Relaxed structures: In4Bi2SeS

In In4Bi2SeS, every In atom was replaced by Al, Sc or Ga. Each began in the structure of In4Bi2SeS, and the atoms and the lattice relaxed within its symmetry.

In4Bi2SeS (I-4m2), relaxed in PBEsol (GPAW):
{"group": "I-4m2", "cell": {"a": 6.0, "c": 11.738}, "sites": [["Bi", "2b", 0, 0, 0.5], ["Bi", "2d", 0, 0.5, 0.75], ["In", "4e", 0, 0, 0.2381], ["In", "4f", 0, 0.5, 0.0203], ["S", "2c", 0, 0.5, 0.25], ["Se", "2a", 0, 0, 0]]}

In4Bi2SeS (I-4m2), relaxed in r2SCAN+D3(BJ) (our DFT code):
{"group": "I-4m2", "cell": {"a": 6.031, "c": 11.772}, "sites": [["Bi", "2b", 0, 0, 0.5], ["Bi", "2d", 0, 0.5, 0.75], ["In", "4e", 0, 0, 0.2385], ["In", "4f", 0, 0.5, 0.0196], ["S", "2c", 0, 0.5, 0.25], ["Se", "2a", 0, 0, 0]]}

In4Bi2SeS (I-4m2), relaxed in HSE06 (our DFT code):
{"group": "I-4m2", "cell": {"a": 6.034, "c": 11.921}, "sites": [["Bi", "2b", 0, 0, 0.5], ["Bi", "2d", 0, 0.5, 0.75], ["In", "4e", 0, 0, 0.2376], ["In", "4f", 0, 0.5, 0.0212], ["S", "2c", 0, 0.5, 0.25], ["Se", "2a", 0, 0, 0]]}

Al4Bi2SeS (I-4m2), unstable to distortion according to a learned potential, relaxed in PBEsol (GPAW):
{"group": "I-4m2", "cell": {"a": 5.634, "c": 11.045}, "sites": [["Al", "4e", 0, 0, 0.2367], ["Al", "4f", 0, 0.5, 0.0247], ["Bi", "2b", 0, 0, 0.5], ["Bi", "2d", 0, 0.5, 0.75], ["S", "2c", 0, 0.5, 0.25], ["Se", "2a", 0, 0, 0]]}

Al4Bi2SeS (I-4m2), unstable to distortion according to a learned potential, relaxed in r2SCAN+D3(BJ) (our DFT code):
{"group": "I-4m2", "cell": {"a": 5.643, "c": 11.027}, "sites": [["Al", "4e", 0, 0, 0.2369], ["Al", "4f", 0, 0.5, 0.0242], ["Bi", "2b", 0, 0, 0.5], ["Bi", "2d", 0, 0.5, 0.75], ["S", "2c", 0, 0.5, 0.25], ["Se", "2a", 0, 0, 0]]}

Al4Bi2SeS (I-4m2), unstable to distortion according to a learned potential, relaxed in HSE06 (our DFT code):
{"group": "I-4m2", "cell": {"a": 5.648, "c": 11.073}, "sites": [["Al", "4e", 0, 0, 0.2361], ["Al", "4f", 0, 0.5, 0.0252], ["Bi", "2b", 0, 0, 0.5], ["Bi", "2d", 0, 0.5, 0.75], ["S", "2c", 0, 0.5, 0.25], ["Se", "2a", 0, 0, 0]]}

Sc4Bi2SeS (I-4m2), unstable to distortion according to a learned potential, relaxed in PBEsol (GPAW):
{"group": "I-4m2", "cell": {"a": 5.665, "c": 11.195}, "sites": [["Bi", "2b", 0, 0, 0.5], ["Bi", "2d", 0, 0.5, 0.75], ["S", "2c", 0, 0.5, 0.25], ["Sc", "4e", 0, 0, 0.2395], ["Sc", "4f", 0, 0.5, 0.0213], ["Se", "2a", 0, 0, 0]]}

Sc4Bi2SeS (I-4m2), unstable to distortion according to a learned potential, relaxed in r2SCAN+D3(BJ) (our DFT code):
{"group": "I-4m2", "cell": {"a": 5.699, "c": 11.252}, "sites": [["Bi", "2b", 0, 0, 0.5], ["Bi", "2d", 0, 0.5, 0.75], ["S", "2c", 0, 0.5, 0.25], ["Sc", "4e", 0, 0, 0.2404], ["Sc", "4f", 0, 0.5, 0.0201], ["Se", "2a", 0, 0, 0]]}

Sc4Bi2SeS (I-4m2), unstable to distortion according to a learned potential, relaxed in HSE06 (our DFT code):
{"group": "I-4m2", "cell": {"a": 5.712, "c": 11.301}, "sites": [["Bi", "2b", 0, 0, 0.5], ["Bi", "2d", 0, 0.5, 0.75], ["S", "2c", 0, 0.5, 0.25], ["Sc", "4e", 0, 0, 0.2398], ["Sc", "4f", 0, 0.5, 0.0222], ["Se", "2a", 0, 0, 0]]}

Ga4Bi2SeS (I-4m2), unstable to distortion according to a learned potential, relaxed in PBEsol (GPAW):
{"group": "I-4m2", "cell": {"a": 5.667, "c": 11.13}, "sites": [["Bi", "2b", 0, 0, 0.5], ["Bi", "2d", 0, 0.5, 0.75], ["Ga", "4e", 0, 0, 0.2352], ["Ga", "4f", 0, 0.5, 0.0249], ["S", "2c", 0, 0.5, 0.25], ["Se", "2a", 0, 0, 0]]}

Ga4Bi2SeS (I-4m2), unstable to distortion according to a learned potential, relaxed in r2SCAN+D3(BJ) (our DFT code):
{"group": "I-4m2", "cell": {"a": 5.692, "c": 11.092}, "sites": [["Bi", "2b", 0, 0, 0.5], ["Bi", "2d", 0, 0.5, 0.75], ["Ga", "4e", 0, 0, 0.2351], ["Ga", "4f", 0, 0.5, 0.0249], ["S", "2c", 0, 0.5, 0.25], ["Se", "2a", 0, 0, 0]]}

Ga4Bi2SeS (I-4m2), unstable to distortion according to a learned potential, relaxed in HSE06 (our DFT code):
{"group": "I-4m2", "cell": {"a": 5.672, "c": 11.399}, "sites": [["Bi", "2b", 0, 0, 0.5], ["Bi", "2d", 0, 0.5, 0.75], ["Ga", "4e", 0, 0, 0.2322], ["Ga", "4f", 0, 0.5, 0.0298], ["S", "2c", 0, 0.5, 0.25], ["Se", "2a", 0, 0, 0]]}

Sc4Bi2SeS (I-4m2), held on the lattice of In4Bi2SeS, relaxed in r2SCAN (our DFT code):
{"group": "I-4m2", "cell": {"a": 6.075, "c": 11.834}, "sites": [["Bi", "2b", 0, 0, 0.5], ["Bi", "2d", 0, 0.5, 0.75], ["S", "2c", 0, 0.5, 0.25], ["Sc", "4e", 0, 0, 0.241], ["Sc", "4f", 0, 0.5, 0.0246], ["Se", "2a", 0, 0, 0]]}

Sc4Bi2SeS (I-4m2), held on the lattice of In4Bi2SeS, relaxed in PBEsol (GPAW):
{"group": "I-4m2", "cell": {"a": 6.002, "c": 11.734}, "sites": [["Bi", "2b", 0, 0, 0.5], ["Bi", "2d", 0, 0.5, 0.75], ["S", "2c", 0, 0.5, 0.25], ["Sc", "4e", 0, 0, 0.2397], ["Sc", "4f", 0, 0.5, 0.026], ["Se", "2a", 0, 0, 0]]}

Sc4Bi2SeS (I-4m2), held on the lattice of In4Bi2SeS, relaxed in r2SCAN+D3(BJ) (our DFT code):
{"group": "I-4m2", "cell": {"a": 6.032, "c": 11.771}, "sites": [["Bi", "2b", 0, 0, 0.5], ["Bi", "2d", 0, 0.5, 0.75], ["S", "2c", 0, 0.5, 0.25], ["Sc", "4e", 0, 0, 0.241], ["Sc", "4f", 0, 0.5, 0.0238], ["Se", "2a", 0, 0, 0]]}

Sc4Bi2SeS (I-4m2), held on the lattice of In4Bi2SeS, relaxed in HSE06 (our DFT code):
{"group": "I-4m2", "cell": {"a": 6.034, "c": 11.922}, "sites": [["Bi", "2b", 0, 0, 0.5], ["Bi", "2d", 0, 0.5, 0.75], ["S", "2c", 0, 0.5, 0.25], ["Sc", "4e", 0, 0, 0.2409], ["Sc", "4f", 0, 0.5, 0.0287], ["Se", "2a", 0, 0, 0]]}
